Relaxed structures: WMo3

One point defect at a time was put into WMo3: Mo vacancy; Mo-on-W antisite. The perfect cell has 32 atoms. Its lattice was held, and the atoms relaxed.

A neutral Mo vacancy in WMo3 (R-3m), 32-atom cell, relaxed in PBEsol (VASP):
{"group": "C2/m", "cell": {"a": 15.365, "b": 8.871, "c": 8.879, "beta": 125.23}, "sites": [["Mo", "2a", 0, 0, 0], ["Mo", "4e", 0.25, 0.25, 0], ["Mo", "4f", 0.25, 0.25, 0.5], ["Mo", "4i", 0.1242, 0.5, 0.8729], ["Mo", "4i", 0.1245, 0, 0.3737], ["Mo", "4i", 0.25, 0.5, 0.2501], ["Mo", "8j", 0.0001, 0.2522, 0.7476], ["Mo", "8j", 0.1243, 0.2515, 0.6242], ["Mo", "8j", 0.1245, 0.2492, 0.1245], ["W", "2b", 0, 0.5, 0], ["W", "2c", 0, 0, 0.5], ["W", "4i", 0.1244, 0.5, 0.3757], ["W", "4i", 0.1248, 0, 0.8751], ["W", "4i", 0.2478, 0.5, 0.7481]]}

A neutral Mo-on-W antisite in WMo3 (R-3m), 32-atom cell, relaxed in PBEsol (VASP):
{"group": "R-3m", "cell": {"a": 8.871, "c": 21.759}, "sites": [["Mo", "3b", 0, 0, 0.5], ["Mo", "9d", 0, 0.5, 0.5], ["Mo", "9e", 0, 0.5, 0], ["Mo", "18h", 0, 0.5, 0.75], ["Mo", "18h", 0.0001, 0.5, 0.375], ["Mo", "18h", 0.0004, 0.5002, 0.125], ["W", "3a", 0, 0, 0], ["W", "6c", 0, 0, 0.125], ["W", "6c", 0, 0, 0.25], ["W", "6c", 0, 0, 0.3752]]}
